Relaxed structures: AgGaSe2

In AgGaSe2, one Ga atom in 8 was replaced by Al or Pb. All runs used one cell of 32 atoms, in which the atoms and the lattice relaxed.

AgGaSe2 (I-42d), relaxed in revPBE0:
{"group": "I-42d", "cell": {"a": 6.076, "c": 11.113}, "sites": [["Ag", "4a", 0, 0, 0], ["Ga", "4b", 0, 0, 0.5], ["Se", "8d", 0.2144, 0.25, 0.625]]}

Al substituting for Ga in AgGaSe2 (I-42d), 1 in 8, relaxed in r2SCAN:
{"group": "I-4", "cell": {"a": 8.509, "c": 21.957}, "sites": [["Ag", "4e", 0, 0, 0.2502], ["Ag", "4f", 0, 0.5, 0.5003], ["Ag", "8g", 0.2479, 0.2496, 0.1245], ["Al", "2a", 0, 0, 0], ["Ga", "2b", 0, 0, 0.5], ["Ga", "2c", 0, 0.5, 0.25], ["Ga", "2d", 0, 0.5, 0.75], ["Ga", "8g", 0.2494, 0.7502, 0.6251], ["Se", "8g", 0.0155, 0.7663, 0.5626], ["Se", "8g", 0.0157, 0.2663, 0.3127], ["Se", "8g", 0.0161, 0.2661, 0.8125], ["Se", "8g", 0.0182, 0.7678, 0.0617]]}

Al substituting for Ga in AgGaSe2 (I-42d), 1 in 8, relaxed in PBEsol:
{"group": "I-4", "cell": {"a": 8.373, "c": 22.155}, "sites": [["Ag", "4e", 0, 0, 0.2502], ["Ag", "4f", 0, 0.5, 0.5005], ["Ag", "8g", 0.2477, 0.2492, 0.1244], ["Al", "2a", 0, 0, 0], ["Ga", "2b", 0, 0, 0.5], ["Ga", "2c", 0, 0.5, 0.25], ["Ga", "2d", 0, 0.5, 0.75], ["Ga", "8g", 0.2493, 0.7504, 0.6251], ["Se", "8g", 0.0118, 0.763, 0.5627], ["Se", "8g", 0.0118, 0.2628, 0.3127], ["Se", "8g", 0.0127, 0.2625, 0.8125], ["Se", "8g", 0.0149, 0.7639, 0.0617]]}

Al substituting for Ga in AgGaSe2 (I-42d), 1 in 8, relaxed in revPBE0:
{"group": "I-4", "cell": {"a": 8.592, "c": 22.198}, "sites": [["Ag", "4e", 0, 0, 0.2498], ["Ag", "4f", 0, 0.5, 0.5002], ["Ag", "8g", 0.2481, 0.2503, 0.3744], ["Al", "2c", 0, 0.5, 0.25], ["Ga", "2a", 0, 0, 0], ["Ga", "2b", 0, 0, 0.5], ["Ga", "2d", 0, 0.5, 0.75], ["Ga", "8g", 0.2496, 0.75, 0.875], ["Se", "8g", 0.0172, 0.7321, 0.8126], ["Se", "8g", 0.0175, 0.2321, 0.5627], ["Se", "8g", 0.0176, 0.2323, 0.0625], ["Se", "8g", 0.0196, 0.7304, 0.3117]]}

Pb substituting for Ga in AgGaSe2 (I-42d), 1 in 8, relaxed in r2SCAN:
{"group": "I-4", "cell": {"a": 8.53, "c": 22.526}, "sites": [["Ag", "4e", 0, 0, 0.2596], ["Ag", "4f", 0, 0.5, 0.0052], ["Ag", "8g", 0.2469, 0.2512, 0.1275], ["Ga", "2a", 0, 0, 0], ["Ga", "2c", 0, 0.5, 0.25], ["Ga", "2d", 0, 0.5, 0.75], ["Ga", "8g", 0.2345, 0.244, 0.8711], ["Pb", "2b", 0, 0, 0.5], ["Se", "8g", 0.0083, 0.2574, 0.8066], ["Se", "8g", 0.016, 0.7695, 0.0636], ["Se", "8g", 0.0185, 0.734, 0.5715], ["Se", "8g", 0.0227, 0.2722, 0.3144]]}

Pb substituting for Ga in AgGaSe2 (I-42d), 1 in 8, relaxed in PBEsol:
{"group": "I-4", "cell": {"a": 8.394, "c": 22.681}, "sites": [["Ag", "4e", 0, 0, 0.245], ["Ag", "4f", 0, 0.5, 0.0083], ["Ag", "8g", 0.2468, 0.2493, 0.8772], ["Ga", "2a", 0, 0, 0], ["Ga", "2b", 0, 0, 0.5], ["Ga", "2d", 0, 0.5, 0.75], ["Ga", "8g", 0.2357, 0.2556, 0.6213], ["Pb", "2c", 0, 0.5, 0.25], ["Se", "8g", 0.0054, 0.2455, 0.557], ["Se", "8g", 0.0127, 0.7342, 0.8136], ["Se", "8g", 0.0147, 0.7688, 0.321], ["Se", "8g", 0.0182, 0.2317, 0.0644]]}
